Relaxed structures: Au2PbP2

In Au2PbP2, one Pb atom in 6 was replaced by Si, Sb or Bi. All runs used one cell of 30 atoms, in which the atoms and the lattice relaxed.

Si substituting for Pb in Au2PbP2 (Cmcm), 1 in 6, relaxed in PBEsol (VASP):
{"group": "Amm2", "cell": {"a": 11.185, "b": 9.616, "c": 11.341}, "sites": [["Au", "2a", 0, 0, 0.5837], ["Au", "2b", 0.5, 0, 0.1129], ["Au", "4c", 0.2449, 0, 0.3344], ["Au", "4d", 0, 0.1565, 0.0511], ["Au", "4e", 0.5, 0.1646, 0.6096], ["Au", "8f", 0.2451, 0.1583, 0.8315], ["P", "4c", 0.2018, 0, 0.5355], ["P", "4c", 0.2933, 0, 0.1339], ["P", "8f", 0.2063, 0.1655, 0.0337], ["P", "8f", 0.2937, 0.1655, 0.6313], ["Pb", "2b", 0.5, 0, 0.8576], ["Pb", "4d", 0, 0.1867, 0.3051], ["Pb", "4e", 0.5, 0.1671, 0.356], ["Si", "2a", 0, 0, 0.8082]]}

Sb substituting for Pb in Au2PbP2 (Cmcm), 1 in 6, relaxed in PBEsol (VASP):
{"group": "Amm2", "cell": {"a": 11.204, "b": 9.694, "c": 11.354}, "sites": [["Au", "2a", 0, 0, 0.566], ["Au", "2b", 0.5, 0, 0.1109], ["Au", "4c", 0.2496, 0, 0.3332], ["Au", "4d", 0, 0.1592, 0.0558], ["Au", "4e", 0.5, 0.1663, 0.609], ["Au", "8f", 0.2465, 0.1608, 0.8322], ["P", "4c", 0.2049, 0, 0.5338], ["P", "4c", 0.2941, 0, 0.1324], ["P", "8f", 0.2062, 0.1664, 0.0345], ["P", "8f", 0.294, 0.166, 0.6319], ["Pb", "2b", 0.5, 0, 0.856], ["Pb", "4d", 0, 0.1726, 0.3112], ["Pb", "4e", 0.5, 0.1679, 0.3548], ["Sb", "2a", 0, 0, 0.8124]]}

Bi substituting for Pb in Au2PbP2 (Cmcm), 1 in 6, relaxed in PBEsol (VASP):
{"group": "Amm2", "cell": {"a": 11.209, "b": 9.717, "c": 11.369}, "sites": [["Au", "2a", 0, 0, 0.5596], ["Au", "2b", 0.5, 0, 0.1108], ["Au", "4c", 0.2505, 0, 0.3331], ["Au", "4d", 0, 0.1633, 0.0568], ["Au", "4e", 0.5, 0.1665, 0.609], ["Au", "8f", 0.2485, 0.1638, 0.8328], ["Bi", "2a", 0, 0, 0.8124], ["P", "4c", 0.2058, 0, 0.5337], ["P", "4c", 0.294, 0, 0.1321], ["P", "8f", 0.2062, 0.1668, 0.0345], ["P", "8f", 0.2942, 0.1663, 0.6322], ["Pb", "2b", 0.5, 0, 0.8563], ["Pb", "4d", 0, 0.1689, 0.3115], ["Pb", "4e", 0.5, 0.168, 0.3551]]}
